Triclinic In4Hf2PbO12 from first principles

In4Hf2PbO12 was built from In4Sn3O12 (P1) by replacing 66.7% of the Sn by Hf in an ordered pattern, then replacing Sn by Pb.

The geometry is from r2SCAN (VASP, 520 eV cutoff). Single-point runs followed with the hybrid HSE06 (VASP). Values from PBEsol (VASP) follow a separate relaxation.

Computing times, on virtual CPUs of a shared Intel Xeon server
Method | k-points | One run
r2SCAN (VASP) | 5×5×5 | not given
r2SCAN (GPAW) | 5×5×5 | 19 min on 8 CPUs
PBEsol (VASP) | 5×5×5 | not given
SCAN (VASP) | 5×5×5 | not given
MGGAC (VASP) | 5×5×5 | not given
HSE06 (VASP) | 3×3×3 | not given
One run is the wall time to compute the 19-atom cell from scratch, at fixed geometry with those k-points, plus any analysis of its bands, orbitals and charges, which differs between methods.

Spin-orbit coupling is left out of the properties listed below, though the crystal holds Pb.

The crystal is triclinic (P1). Its primitive cell in POSCAR format:
In4Hf2PbO12
1.0
6.3679 0.0217 0.0166
-1.0687 6.1662 0.0398
-1.0593 -1.1963 6.0402
O In Hf Pb
12 4 2 1
Direct
0.0886 0.5974 0.9229
0.216 0.2548 0.289
0.2906 0.7483 0.5506
0.3431 0.0128 0.9283
0.4362 0.3756 0.7413
0.494 0.6293 0.174
0.5647 0.0951 0.4528
0.7123 0.7779 0.8041
0.8088 0.2689 0.0401
0.8131 0.5011 0.4424
0.9873 0.1142 0.6832
0.9906 0.8681 0.2909
0.003 0.9953 0.9991
0.0873 0.5429 0.26
0.5274 0.2888 0.1809
0.7167 0.8227 0.462
0.2571 0.0715 0.5557
0.401 0.6915 0.8628
0.7895 0.3792 0.7312

Pb has 7 O at 2.08 to 2.61 Å.

Method | Band gap (eV) | Formation energy (eV/atom) | Volume per atom (Å³) | Harmonic-mean electron mass (m_e)
r2SCAN | 1.95 | −2.345 | 12.51 | 0.318
HSE06 | 2.90 | n/a | n/a | n/a
PBEsol | 1.44 | −2.151 | 12.47 | 0.270

In r2SCAN the gap is indirect; the valence edge is mainly O p; the conduction edge is mainly O p, Pb s and O s.

At 0 K, the machine-learned potential PET-MAD-S 1.6 finds no imaginary vibration at the zone centre.